Relaxed structures from a DFT study of Y on Si's site in HfSiO4 (I41/amd)

They can include metastable forms and reference structures, such as a clean host or a free molecule. Learned potentials proposed many of the starting structures, and made any amorphous part.

A periodic cell (Hf16O64Si15Y, charge +2, net moment 1 μB), relaxed in HSE06:
96
Lattice="6.5812 -6.5812 5.9708 6.5812 6.5812 5.9708 -6.5812 -6.5812 5.9708" pbc="T T T"
O -1.207 -1.665 2.634
O 1.185 -1.582 2.634
Si -0.013 -1.648 3.74
O 1.413 1.251 3.659
Hf 3.41 1.524 3.901
O 3.263 -2.918 4.133
O 3.346 -0.522 4.149
O 0.002 -2.891 4.777
O -0.096 -0.493 4.872
Hf 0.009 -4.929 5.222
Si 3.231 -1.714 5.217
O 4.456 -5.073 5.56
O -2.193 -4.929 5.603
O 2.055 -4.94 5.634
O 4.605 1.611 5.697
O 2.18 1.656 5.802
O -4.794 -4.99 6.081
O 2.03 -1.692 6.306
O 4.428 -1.592 6.281
Hf 6.467 -1.543 6.523
Si 3.288 -4.969 6.69
O 6.159 -3.555 6.75
Hf -0.022 -1.642 6.746
Hf 6.574 4.816 6.745
Si -3.306 -5.021 6.757
Si 3.414 1.636 6.796
O -0.031 -6.122 7.096
O -0.035 -3.707 7.118
O 6.637 0.451 7.099
O 6.623 2.844 7.135
O -3.167 -6.205 7.826
O 3.239 -6.164 7.787
O -3.375 -3.779 7.847
O 3.336 -3.752 7.767
O 3.429 2.857 7.842
O 3.369 0.421 7.851
O 5.872 -5.7 8.035
Hf -3.282 -8.264 8.193
Hf 3.285 -8.229 8.196
Si 0 -4.919 8.184
Y 7.536 -3.994 8.185
Hf 3.264 -1.666 8.21
Si 6.619 1.618 8.208
O -1.209 -8.176 8.529
O 1.222 -8.11 8.534
O 7.755 -1.747 8.562
O 5.334 -1.574 8.591
O -1.204 -1.573 8.684
O 1.199 -1.58 8.675
O 5.42 -5.168 9.139
O -1.168 -4.893 9.297
O 1.224 -4.91 9.252
O 5.411 1.612 9.288
O 7.82 1.609 9.277
Si 0.005 -8.111 9.577
Hf 3.242 -4.965 9.665
Si 6.528 -1.631 9.662
Hf 3.349 1.629 9.661
Hf 9.873 1.607 9.659
Si 0.007 -1.54 9.777
O 3.236 -9.477 10.127
O 3.289 -7.047 10.12
O 3.281 -2.868 10.079
O 9.869 -2.902 10.109
O 9.823 -0.476 10.075
O 3.232 -0.418 10.159
O 6.604 -2.998 10.537
O 0.031 -9.341 10.583
O -0.021 -6.935 10.693
O 0.014 -2.812 10.8
O 6.595 -0.473 10.773
O -0.009 -0.373 10.943
Hf -0.105 -11.335 11.085
Si 3.262 -8.265 11.199
Hf 6.74 -5.027 11.242
Hf 0.072 -4.889 11.166
Si 3.274 -1.669 11.182
Si 9.868 -1.682 11.174
O 4.567 -4.944 11.502
O 2.129 -4.938 11.575
O 4.52 -1.705 12.209
O 8.656 -1.698 12.241
O 2.039 -8.28 12.266
O 4.472 -8.29 12.299
O 2.077 -1.669 12.289
O 11.085 -1.645 12.259
Si 3.38 -4.942 12.621
Hf 6.584 -1.632 12.652
O 6.64 -6.137 13.128
O 6.649 -3.7 13.071
O 3.341 -6.16 13.705
O 3.334 -3.749 13.719
Hf 3.347 -8.19 14.177
Si 6.645 -4.895 14.166
O 5.39 -4.896 15.197
O 7.834 -4.897 15.286

A periodic cell (Hf16O64Si15Y, charge +1), relaxed in HSE06:
96
Lattice="6.5812 -6.5812 5.9708 6.5812 6.5812 5.9708 -6.5812 -6.5812 5.9708" pbc="T T T"
O -1.234 -1.661 2.642
O 1.192 -1.443 2.665
Hf 3.671 1.666 3.613
Si -0.036 -1.611 3.723
O 3.25 -2.806 4.12
O 3.368 -0.373 4.127
O 0.007 -2.843 4.773
O -0.042 -0.408 4.827
Hf 0.011 -4.934 5.186
Si 3.291 -1.598 5.2
O -4.516 -4.953 5.614
O 2.078 -4.932 5.649
O 4.463 -4.905 5.593
O 4.456 1.673 5.588
O -2.063 -4.934 5.66
O 1.901 1.345 5.814
O 2.075 -1.605 6.269
O 4.491 -1.623 6.279
Hf 6.548 4.944 6.625
Si -3.306 -4.928 6.658
Si 3.312 -4.934 6.715
Hf -0.002 -1.659 6.691
Hf 6.563 -1.695 6.656
Si 3.338 1.629 6.734
O 6.48 -6.243 6.896
O 6.605 -3.673 6.95
O 0.082 -6.144 7.079
O 0.079 -3.728 7.078
O 6.56 0.43 7.131
O 6.571 2.851 7.131
O 3.248 2.856 7.749
O 3.346 -6.153 7.776
O -3.444 -6.092 7.81
O -3.415 -3.76 7.802
O 3.346 -3.728 7.791
O 3.297 0.426 7.78
Si 0.207 -4.936 8.135
Hf -3.31 -8.239 8.198
Hf 3.29 -8.212 8.185
Hf 3.298 -1.672 8.192
Si 6.546 1.64 8.205
Y 7.198 -5.049 8.343
O 1.206 -8.184 8.577
O -1.231 -8.142 8.58
O -1.225 -1.746 8.565
O 1.213 -1.695 8.573
O 5.36 -1.658 8.605
O 7.793 -1.781 8.658
O -1.016 -4.942 9.206
O 1.347 -4.938 9.253
O 7.755 1.644 9.293
O 5.328 1.654 9.275
O 5.449 -4.936 9.501
Si -0.008 -1.697 9.637
Si -0.01 -8.185 9.65
Hf 3.401 -4.936 9.7
Si 6.55 -1.676 9.7
Hf 3.254 1.641 9.688
Hf 9.833 1.658 9.74
O 3.258 -9.447 10.099
O 3.303 -7.012 10.111
O 3.302 -2.862 10.121
O 9.986 -2.874 10.08
O 3.272 -0.432 10.101
O 9.856 -0.448 10.102
O 8.292 -4.824 10.426
O -0.024 -9.415 10.677
O -0.006 -6.982 10.741
O -0.006 -2.899 10.734
O -0.029 -0.462 10.651
O 6.566 -0.435 10.746
O 6.505 -2.856 10.824
Hf -0.061 -11.516 11.185
Si 3.275 -8.231 11.176
Hf 0.066 -4.946 11.213
Si 9.876 -1.669 11.165
Si 3.275 -1.64 11.182
Hf 6.316 -4.93 11.386
O 2.027 -4.939 11.626
O 4.371 -4.923 11.718
O 8.646 -1.696 12.219
O 4.482 -8.262 12.26
O 2.073 -8.199 12.263
O 2.064 -1.661 12.26
O 11.062 -1.68 12.256
O 4.472 -1.6 12.28
Hf 6.574 -1.628 12.663
Si 3.154 -4.929 12.76
O 6.439 -6.172 13.18
O 6.516 -3.715 13.161
O 3.202 -6.145 13.807
O 3.186 -3.707 13.803
Hf 3.277 -8.195 14.167
Si 6.525 -4.94 14.229
O 7.774 -4.95 15.239
O 5.304 -4.909 15.269

A periodic cell (Hf16O64Si15Y, net moment 1 μB), relaxed in HSE06:
96
Lattice="6.5812 -6.5812 5.9708 6.5812 6.5812 5.9708 -6.5812 -6.5812 5.9708" pbc="T T T"
O -1.233 -1.656 2.65
O 1.186 -1.458 2.649
Si -0.028 -1.617 3.723
Hf 3.55 1.66 3.697
O 3.243 -2.822 4.124
O 3.359 -0.397 4.138
O 0.017 -2.854 4.772
O -0.04 -0.432 4.837
Hf 0.012 -4.936 5.201
Si 3.287 -1.613 5.207
O 4.453 -4.903 5.575
O 4.466 1.657 5.621
O -4.536 -4.954 5.651
O -2.076 -4.942 5.659
O 2.071 -4.935 5.652
O 1.911 1.541 6.048
O 2.078 -1.602 6.281
O 4.493 -1.629 6.279
Hf 6.56 -1.682 6.644
Hf 6.545 4.927 6.611
Si -3.304 -4.93 6.685
Si 3.31 -4.935 6.714
Hf -0.001 -1.655 6.687
O 6.4 -6.275 6.827
Si 3.355 1.634 6.793
O 6.538 -3.652 6.889
O 0.054 -6.144 7.09
O 0.053 -3.729 7.088
O 6.566 0.428 7.135
O 6.571 2.846 7.135
O 3.349 -6.156 7.772
O -3.439 -6.107 7.812
O -3.385 -3.743 7.798
O 3.347 -3.726 7.787
O 3.399 0.419 7.844
O 3.362 2.859 7.832
Hf -3.312 -8.233 8.205
Hf 3.294 -8.217 8.198
Si 0.147 -4.936 8.162
Hf 3.304 -1.666 8.2
Si 6.558 1.636 8.211
Y 7.116 -5.046 8.25
O 1.21 -8.176 8.575
O -1.235 -8.133 8.581
O 7.79 -1.768 8.644
O -1.224 -1.746 8.564
O 1.221 -1.715 8.565
O 5.362 -1.662 8.613
O -1.077 -4.942 9.227
O 1.317 -4.941 9.26
O 5.36 1.65 9.306
O 7.774 1.643 9.289
O 5.43 -4.942 9.485
Si -0.009 -8.179 9.641
Si -0.002 -1.708 9.625
Hf 3.412 -4.938 9.713
Si 6.559 -1.671 9.699
Hf 3.279 1.641 9.71
Hf 9.837 1.653 9.726
O 3.252 -9.447 10.127
O 3.295 -7.015 10.112
O 8.156 -4.842 10.06
O 3.3 -2.862 10.122
O 9.967 -2.866 10.097
O 3.261 -0.434 10.122
O 9.849 -0.444 10.11
O -0.018 -9.417 10.649
O -0.004 -0.465 10.618
O -0.002 -6.986 10.745
O -0.005 -2.901 10.733
O 6.58 -0.428 10.747
O 6.51 -2.838 10.831
Hf -0.072 -11.521 11.134
Si 3.274 -8.225 11.187
Hf 0.063 -4.949 11.204
Si 9.867 -1.665 11.176
Si 3.272 -1.647 11.191
Hf 6.455 -4.926 11.335
O 2.046 -4.94 11.627
O 4.429 -4.928 11.699
O 8.648 -1.691 12.241
O 4.484 -8.254 12.264
O 2.069 -8.195 12.269
O 2.06 -1.671 12.264
O 11.062 -1.692 12.257
O 4.47 -1.6 12.283
Si 3.211 -4.932 12.738
Hf 6.571 -1.631 12.663
O 6.459 -6.176 13.168
O 6.482 -3.699 13.165
O 3.23 -6.148 13.797
O 3.216 -3.71 13.793
Hf 3.278 -8.209 14.175
Si 6.541 -4.938 14.206
O 7.795 -4.941 15.221
O 5.315 -4.926 15.254

A periodic cell (Hf16O64Si15Y, charge -1), relaxed in HSE06:
96
Lattice="6.5812 -6.5812 5.9708 6.5812 6.5812 5.9708 -6.5812 -6.5812 5.9708" pbc="T T T"
O -1.22 -1.633 2.651
O 1.2 -1.511 2.65
Si -0.014 -1.623 3.724
Hf 3.461 1.647 3.721
O 3.255 -2.841 4.134
O 3.36 -0.428 4.126
O 0.019 -2.861 4.774
O -0.034 -0.449 4.845
Hf 0.019 -4.938 5.212
Si 3.286 -1.624 5.207
O -4.533 -4.943 5.647
O 2.076 -4.939 5.65
O 4.458 -4.927 5.571
O 4.41 1.646 5.632
O -2.073 -4.938 5.66
O 2.078 -1.599 6.282
O 4.491 -1.618 6.279
O 1.833 1.646 6.284
Hf 6.557 -1.653 6.62
Hf 6.555 4.934 6.613
Si -3.304 -4.937 6.689
Si 3.314 -4.937 6.713
Hf -0.007 -1.651 6.69
O 6.442 -6.277 6.805
O 6.476 -3.607 6.819
Si 3.291 1.644 6.83
O 0.044 -6.144 7.095
O 0.044 -3.732 7.094
O 6.557 0.437 7.137
O 6.561 2.849 7.138
O 3.352 -6.157 7.772
O -3.401 -6.129 7.789
O -3.394 -3.742 7.787
O 3.348 -3.72 7.775
O 3.46 0.418 7.881
O 3.458 2.868 7.884
Hf -3.304 -8.233 8.203
Hf 3.306 -8.225 8.203
Y 7.029 -4.958 8.218
Si 0.116 -4.938 8.177
Hf 3.307 -1.651 8.204
Si 6.564 1.642 8.216
O 1.218 -8.165 8.566
O -1.231 -8.111 8.574
O -1.23 -1.766 8.572
O 7.785 -1.765 8.624
O 1.22 -1.716 8.563
O 5.364 -1.668 8.62
O -1.103 -4.938 9.245
O 1.3 -4.939 9.263
O 5.388 1.644 9.334
O 7.791 1.642 9.282
O 5.399 -4.936 9.483
Si -0.004 -8.165 9.626
Si -0.002 -1.713 9.622
Hf 3.412 -4.937 9.731
Si 6.569 -1.671 9.695
Hf 3.3 1.643 9.715
Hf 9.856 1.645 9.713
O 8.122 -4.935 9.93
O 3.254 -9.443 10.138
O 3.293 -7.017 10.113
O 3.292 -2.858 10.115
O 9.936 -2.862 10.094
O 3.257 -0.434 10.135
O 9.845 -0.448 10.108
O -0.009 -9.41 10.612
O -0.001 -0.466 10.604
O 0 -6.979 10.74
O 0.001 -2.898 10.738
O 6.594 -0.432 10.746
O 6.549 -2.843 10.817
Hf -0.062 -11.52 11.101
Si 3.275 -8.221 11.191
Hf 0.03 -4.94 11.205
Si 3.274 -1.653 11.191
Si 9.866 -1.668 11.178
Hf 6.572 -4.936 11.33
O 2.042 -4.939 11.637
O 4.455 -4.936 11.685
O 11.07 -1.687 12.249
O 4.481 -8.262 12.268
O 2.066 -8.186 12.265
O 2.065 -1.685 12.264
O 8.657 -1.689 12.253
O 4.48 -1.611 12.27
Si 3.239 -4.937 12.723
Hf 6.573 -1.642 12.661
O 6.41 -6.2 13.176
O 6.408 -3.675 13.177
O 3.242 -6.155 13.79
O 3.238 -3.717 13.789
Hf 3.279 -8.22 14.174
Si 6.562 -4.938 14.176
O 5.336 -4.937 15.248
O 7.807 -4.936 15.21

A periodic cell (Hf16O64Si15Y, net moment 1 μB), relaxed in HSE06:
96
Lattice="6.5812 -6.5812 5.9708 6.5812 6.5812 5.9708 -6.5812 -6.5812 5.9708" pbc="T T T"
O -1.227 -1.646 2.647
O 1.197 -1.489 2.661
Si -0.025 -1.621 3.726
Hf 3.551 1.647 3.695
O 3.253 -2.833 4.13
O 3.372 -0.41 4.133
O 0.011 -2.86 4.774
O -0.053 -0.443 4.847
Hf 0.013 -4.938 5.201
Si 3.287 -1.619 5.206
O -4.535 -4.942 5.65
O 4.454 -4.93 5.575
O 4.466 1.645 5.62
O -2.075 -4.938 5.66
O 2.072 -4.938 5.652
O 1.904 1.646 6.058
O 2.074 -1.599 6.276
O 4.488 -1.621 6.283
Hf 6.554 -1.664 6.631
Hf 6.552 4.943 6.625
Si -3.304 -4.937 6.684
Si 3.311 -4.937 6.714
Hf -0.005 -1.659 6.688
Si 3.356 1.644 6.793
O 6.457 -6.255 6.851
O 6.486 -3.63 6.864
O 0.056 -6.145 7.089
O 0.056 -3.731 7.088
O 6.566 0.433 7.135
O 6.567 2.851 7.135
O 3.349 -6.153 7.778
O -3.419 -6.117 7.805
O -3.411 -3.754 7.803
O 3.347 -3.723 7.781
O 3.386 0.423 7.837
O 3.385 2.863 7.84
Hf -3.309 -8.239 8.205
Hf 3.3 -8.214 8.199
Si 0.149 -4.938 8.161
Hf 3.301 -1.662 8.199
Si 6.558 1.642 8.211
Y 7.118 -4.96 8.25
O 1.214 -8.171 8.571
O -1.231 -8.131 8.573
O 7.782 -1.791 8.635
O -1.229 -1.746 8.571
O 1.216 -1.709 8.568
O 5.357 -1.654 8.617
O -1.075 -4.939 9.226
O 1.317 -4.939 9.261
O 5.361 1.643 9.308
O 7.775 1.643 9.287
O 5.428 -4.938 9.485
Si -0.007 -8.175 9.634
Si -0.005 -1.703 9.631
Hf 3.413 -4.938 9.713
Si 6.557 -1.673 9.697
Hf 3.281 1.643 9.71
Hf 9.837 1.645 9.727
O 3.255 -9.445 10.126
O 3.298 -7.015 10.116
O 8.16 -4.931 10.064
O 3.298 -2.861 10.118
O 9.953 -2.88 10.101
O 9.84 -0.456 10.104
O 3.256 -0.432 10.123
O -0.015 -9.415 10.635
O -0.009 -0.462 10.629
O -0.003 -6.982 10.74
O -0.004 -2.897 10.738
O 6.588 -0.434 10.746
O 6.527 -2.849 10.82
Hf -0.071 -11.52 11.134
Si 3.273 -8.227 11.189
Hf 0.062 -4.94 11.204
Si 9.867 -1.673 11.177
Si 3.273 -1.648 11.189
Hf 6.454 -4.936 11.334
O 2.046 -4.938 11.629
O 4.428 -4.937 11.699
O 8.653 -1.692 12.247
O 4.478 -8.264 12.273
O 2.065 -8.197 12.267
O 2.064 -1.676 12.266
O 11.067 -1.681 12.253
O 4.476 -1.608 12.275
Si 3.21 -4.937 12.738
Hf 6.575 -1.635 12.66
O 6.467 -6.177 13.167
O 6.464 -3.698 13.167
O 3.225 -6.155 13.796
O 3.223 -3.717 13.795
Hf 3.273 -8.215 14.175
Si 6.541 -4.938 14.206
O 7.795 -4.937 15.22
O 5.316 -4.938 15.255

A periodic cell (Hf16O64Si15Y, charge +3), relaxed in DD-RSH-CAM:
96
Lattice="6.5812 -6.5812 5.9708 6.5812 6.5812 5.9708 -6.5812 -6.5812 5.9708" pbc="T T T"
O -1.187 -1.584 2.599
O 1.189 -1.596 2.62
O 1.417 1.342 3.609
Si -0.008 -1.622 3.716
Hf 3.435 1.503 3.908
O 3.265 -2.924 4.139
O 3.362 -0.533 4.17
O -0.014 -2.859 4.761
O -0.065 -0.465 4.835
Hf -0.001 -4.924 5.229
Si 3.263 -1.732 5.224
O 4.412 -5.106 5.509
O -2.22 -4.963 5.589
O 2.035 -4.972 5.62
O 4.609 1.603 5.697
O 2.191 1.625 5.777
O -4.818 -4.953 6.128
O 2.062 -1.681 6.297
O 4.47 -1.67 6.294
Hf 6.473 -1.418 6.632
Si 3.26 -4.987 6.668
Hf -0.006 -1.649 6.701
Hf 6.584 4.79 6.728
Si -3.302 -5.037 6.757
Si 3.41 1.627 6.782
O 5.919 -3.975 6.984
O -0.027 -6.139 7.121
O -0.041 -3.727 7.109
O 6.636 0.492 7.102
O 6.619 2.844 7.122
O 3.259 -3.76 7.725
O -3.172 -6.208 7.832
O 3.279 -6.163 7.782
O 5.791 -5.136 7.841
O -3.308 -3.785 7.827
O 3.385 0.416 7.836
O 3.413 2.841 7.83
Hf -3.271 -8.277 8.197
Hf 3.281 -8.232 8.206
Si 0.01 -4.93 8.183
Y 7.686 -3.899 8.16
Hf 3.255 -1.684 8.211
Si 6.614 1.66 8.215
O -1.193 -8.268 8.607
O 1.207 -8.234 8.626
O 7.734 -1.706 8.563
O 5.366 -1.58 8.584
O -1.184 -1.591 8.665
O 1.203 -1.598 8.651
O 5.387 -4.777 9.095
O 1.226 -4.92 9.249
O -1.147 -4.912 9.303
O 5.413 1.633 9.277
O 7.806 1.625 9.268
Hf 3.364 1.623 9.638
Hf 9.846 1.604 9.646
Si -0.002 -8.225 9.682
Hf 3.269 -4.956 9.651
Si 0.023 -1.587 9.743
Si 6.531 -1.608 9.696
O 3.255 -9.482 10.136
O 3.27 -7.059 10.125
O 3.289 -2.852 10.075
O 9.83 -2.901 10.1
O 9.828 -0.494 10.068
O 3.24 -0.426 10.153
O 6.649 -2.919 10.619
O -0.012 -6.988 10.739
O -0.033 -9.395 10.814
O 0.029 -2.83 10.777
O 6.571 -0.445 10.782
O 0.002 -0.413 10.897
Hf -0.123 -11.475 11.009
Hf 0.088 -4.894 11.133
Si 3.249 -8.273 11.202
Hf 6.731 -4.997 11.212
Si 3.287 -1.666 11.185
Si 9.857 -1.69 11.177
O 4.565 -4.944 11.499
O 2.137 -4.937 11.571
O 4.516 -1.696 12.233
O 11.086 -1.671 12.235
O 2.027 -8.323 12.286
O 4.463 -8.261 12.288
O 2.087 -1.672 12.277
O 8.668 -1.668 12.27
Si 3.38 -4.94 12.611
Hf 6.587 -1.646 12.688
O 6.647 -6.149 13.097
O 6.658 -3.727 13.061
O 3.336 -6.154 13.696
O 3.336 -3.76 13.714
Si 6.649 -4.922 14.132
Hf 3.395 -8.168 14.18
O 5.405 -4.923 15.174
O 7.811 -4.913 15.279

A periodic cell (Hf16O64Si15Y, charge +2, net moment 1 μB), relaxed in DD-RSH-CAM:
96
Lattice="6.5812 -6.5812 5.9708 6.5812 6.5812 5.9708 -6.5812 -6.5812 5.9708" pbc="T T T"
O -1.195 -1.656 2.63
O 1.179 -1.593 2.63
Si -0.01 -1.649 3.736
O 1.41 1.285 3.671
Hf 3.41 1.524 3.904
O 3.265 -2.907 4.133
O 3.34 -0.525 4.152
O 0.001 -2.885 4.771
O -0.077 -0.499 4.866
Hf 0.014 -4.928 5.221
Si 3.234 -1.712 5.217
O 4.455 -5.056 5.566
O -2.215 -4.933 5.608
O 2.064 -4.943 5.635
O 4.595 1.61 5.698
O 2.187 1.649 5.811
O -4.794 -4.992 6.084
O 2.041 -1.689 6.303
O 4.427 -1.599 6.276
Hf 6.468 -1.544 6.512
Si 3.289 -4.967 6.691
O 6.191 -3.555 6.737
Hf -0.016 -1.648 6.739
Hf 6.579 4.789 6.733
Si -3.318 -5.02 6.763
Si 3.414 1.635 6.799
O -0.028 -6.112 7.095
O -0.033 -3.716 7.118
O 6.629 0.45 7.1
O 6.62 2.826 7.134
O -3.187 -6.201 7.825
O 3.248 -6.156 7.785
O -3.387 -3.782 7.845
O 3.326 -3.759 7.767
O 3.43 2.849 7.842
O 3.378 0.427 7.852
O 5.846 -5.66 8.094
Hf -3.282 -8.262 8.188
Hf 3.291 -8.225 8.195
Si -0.004 -4.919 8.184
Y 7.538 -3.986 8.184
Hf 3.268 -1.67 8.212
Si 6.619 1.609 8.207
O -1.201 -8.167 8.523
O 1.216 -8.112 8.528
O 7.753 -1.756 8.568
O 5.342 -1.59 8.594
O -1.196 -1.58 8.678
O 1.194 -1.587 8.672
O 5.41 -5.13 9.181
O -1.166 -4.902 9.293
O 1.212 -4.917 9.251
O 5.421 1.611 9.288
O 7.813 1.605 9.273
Si 0.006 -8.113 9.568
Hf 3.232 -4.964 9.673
Si 6.531 -1.632 9.661
Hf 3.357 1.63 9.658
Hf 9.867 1.612 9.664
Si 0.008 -1.55 9.769
O 3.243 -9.469 10.128
O 3.287 -7.054 10.118
O 3.279 -2.862 10.083
O 9.877 -2.894 10.113
O 9.837 -0.481 10.078
O 3.238 -0.428 10.155
O 6.608 -2.981 10.549
O 0.024 -9.335 10.568
O -0.02 -6.945 10.685
O 0.014 -2.815 10.793
O 6.594 -0.48 10.768
O -0.011 -0.391 10.929
Hf -0.101 -11.332 11.072
Si 3.264 -8.264 11.197
Hf 0.067 -4.897 11.162
Si 3.277 -1.669 11.181
Si 9.873 -1.68 11.174
Hf 6.734 -5.023 11.251
O 4.549 -4.947 11.52
O 2.128 -4.941 11.58
O 4.512 -1.699 12.209
O 8.668 -1.692 12.238
O 2.048 -8.273 12.259
O 4.467 -8.282 12.295
O 2.084 -1.675 12.282
O 11.082 -1.653 12.258
Si 3.369 -4.942 12.63
Hf 6.586 -1.628 12.646
O 6.639 -6.133 13.128
O 6.648 -3.707 13.074
O 3.335 -6.152 13.712
O 3.326 -3.755 13.723
Hf 3.351 -8.186 14.176
Si 6.645 -4.897 14.163
O 5.397 -4.898 15.193
O 7.828 -4.898 15.277

A periodic cell (Hf16O64Si15Y, charge +1), relaxed in DD-RSH-CAM:
96
Lattice="6.5812 -6.5812 5.9708 6.5812 6.5812 5.9708 -6.5812 -6.5812 5.9708" pbc="T T T"
O -1.225 -1.649 2.644
O 1.188 -1.46 2.669
Hf 3.676 1.663 3.615
Si -0.034 -1.613 3.723
O 3.256 -2.803 4.123
O 3.368 -0.383 4.128
O 0.002 -2.836 4.774
O -0.038 -0.415 4.824
Hf 0.011 -4.935 5.186
Si 3.292 -1.6 5.199
O -4.501 -4.946 5.613
O 2.087 -4.933 5.648
O 4.461 -4.914 5.598
O 4.441 1.669 5.59
O -2.071 -4.936 5.662
O 1.899 1.371 5.815
O 2.084 -1.605 6.266
O 4.485 -1.623 6.277
Hf 6.563 -1.688 6.647
Hf 6.551 4.944 6.619
Si -3.304 -4.929 6.663
Si 3.312 -4.935 6.715
Hf 0 -1.66 6.69
Si 3.33 1.628 6.735
O 6.517 -6.238 6.887
O 6.608 -3.671 6.933
O 0.079 -6.137 7.081
O 0.078 -3.736 7.08
O 6.557 0.44 7.131
O 6.566 2.843 7.131
O 3.251 2.849 7.747
O -3.44 -6.087 7.81
O 3.342 -6.146 7.775
O -3.409 -3.767 7.803
O 3.342 -3.735 7.787
O 3.295 0.432 7.779
Si 0.198 -4.936 8.137
Hf -3.31 -8.246 8.201
Hf 3.291 -8.209 8.187
Hf 3.298 -1.674 8.192
Si 6.546 1.641 8.206
Y 7.165 -5.028 8.344
O 1.199 -8.183 8.575
O -1.222 -8.142 8.578
O -1.217 -1.743 8.564
O 1.205 -1.697 8.572
O 5.367 -1.662 8.609
O 7.784 -1.779 8.659
O -1.015 -4.941 9.208
O 1.335 -4.938 9.249
O 7.747 1.645 9.292
O 5.336 1.653 9.273
O 5.441 -4.937 9.512
Si -0.01 -8.181 9.646
Si -0.009 -1.699 9.635
Hf 3.388 -4.937 9.703
Si 6.55 -1.674 9.7
Hf 3.258 1.641 9.688
Hf 9.835 1.656 9.743
O 3.263 -9.438 10.101
O 3.299 -7.019 10.114
O 3.3 -2.855 10.122
O 9.983 -2.868 10.081
O 9.856 -0.456 10.102
O 3.273 -0.44 10.104
O 8.295 -4.837 10.434
O -0.03 -0.476 10.649
O -0.025 -9.401 10.672
O -0.006 -6.986 10.736
O -0.006 -2.894 10.73
O 6.567 -0.443 10.746
O 6.513 -2.852 10.819
Hf -0.059 -11.516 11.178
Si 3.276 -8.23 11.177
Hf 0.071 -4.946 11.216
Si 9.878 -1.668 11.164
Si 3.276 -1.642 11.182
Hf 6.308 -4.933 11.392
O 2.029 -4.938 11.631
O 4.363 -4.925 11.725
O 8.658 -1.694 12.219
O 4.476 -8.257 12.259
O 2.08 -8.204 12.261
O 2.073 -1.663 12.258
O 11.058 -1.675 12.252
O 4.466 -1.606 12.277
Hf 6.576 -1.626 12.661
Si 3.153 -4.93 12.761
O 6.445 -6.161 13.182
O 6.511 -3.726 13.164
O 3.2 -6.137 13.807
O 3.188 -3.718 13.804
Hf 3.276 -8.191 14.168
Si 6.526 -4.94 14.234
O 7.768 -4.947 15.242
O 5.312 -4.914 15.271

A periodic cell (Hf16O64Si15Y, net moment 1 μB), relaxed in DD-RSH-CAM:
96
Lattice="6.5812 -6.5812 5.9708 6.5812 6.5812 5.9708 -6.5812 -6.5812 5.9708" pbc="T T T"
O -1.224 -1.647 2.653
O 1.184 -1.483 2.658
Si -0.027 -1.622 3.724
Hf 3.54 1.657 3.693
O 3.251 -2.818 4.129
O 3.365 -0.412 4.137
O 0.014 -2.849 4.774
O -0.041 -0.445 4.837
Hf 0.013 -4.937 5.201
Si 3.289 -1.616 5.207
O -4.515 -4.946 5.639
O 4.45 -4.914 5.583
O 4.45 1.655 5.623
O -2.082 -4.942 5.661
O 2.081 -4.936 5.653
O 1.914 1.545 6.059
O 2.087 -1.605 6.278
O 4.485 -1.627 6.279
Hf 6.561 -1.673 6.633
Hf 6.551 4.931 6.607
Si -3.303 -4.931 6.685
Si 3.31 -4.936 6.714
Hf -0.003 -1.658 6.687
O 6.455 -6.27 6.819
Si 3.36 1.635 6.8
O 6.546 -3.641 6.866
O 0.052 -6.135 7.092
O 0.051 -3.739 7.09
O 6.563 0.441 7.134
O 6.568 2.839 7.134
O -3.429 -6.102 7.806
O 3.345 -6.147 7.774
O -3.383 -3.752 7.794
O 3.342 -3.734 7.785
O 3.391 0.427 7.844
O 3.358 2.854 7.831
Hf -3.311 -8.236 8.204
Hf 3.299 -8.211 8.2
Si 0.135 -4.936 8.164
Hf 3.305 -1.67 8.202
Si 6.56 1.64 8.21
Y 7.075 -5.012 8.257
O 1.203 -8.174 8.572
O -1.224 -8.136 8.576
O 7.782 -1.764 8.646
O -1.217 -1.742 8.563
O 1.211 -1.714 8.565
O 5.369 -1.664 8.616
O -1.077 -4.941 9.228
O 1.301 -4.939 9.256
O 5.369 1.65 9.302
O 7.766 1.643 9.288
O 5.413 -4.939 9.503
Si -0.009 -8.175 9.635
Si -0.003 -1.709 9.622
Hf 3.395 -4.937 9.722
Si 6.56 -1.668 9.699
Hf 3.282 1.641 9.714
Hf 9.84 1.651 9.728
O 3.259 -9.436 10.127
O 3.292 -7.022 10.116
O 8.15 -4.873 10.056
O 3.297 -2.854 10.124
O 9.961 -2.859 10.1
O 9.851 -0.454 10.11
O 3.264 -0.443 10.124
O -0.021 -9.402 10.639
O -0.009 -0.477 10.614
O -0.002 -6.989 10.737
O -0.005 -2.894 10.729
O 6.581 -0.436 10.746
O 6.521 -2.832 10.825
Hf -0.064 -11.52 11.136
Si 3.276 -8.224 11.188
Hf 0.061 -4.946 11.202
Si 9.87 -1.664 11.176
Si 3.274 -1.648 11.191
Hf 6.447 -4.93 11.34
O 2.049 -4.939 11.634
O 4.418 -4.93 11.711
O 8.66 -1.688 12.24
O 4.476 -8.252 12.263
O 2.077 -8.195 12.265
O 2.07 -1.675 12.261
O 11.058 -1.684 12.254
O 4.466 -1.607 12.278
Si 3.207 -4.933 12.742
Hf 6.572 -1.63 12.662
O 6.467 -6.166 13.169
O 6.487 -3.71 13.164
O 3.225 -6.141 13.799
O 3.215 -3.721 13.796
Hf 3.277 -8.209 14.173
Si 6.54 -4.938 14.208
O 7.785 -4.94 15.224
O 5.326 -4.928 15.256
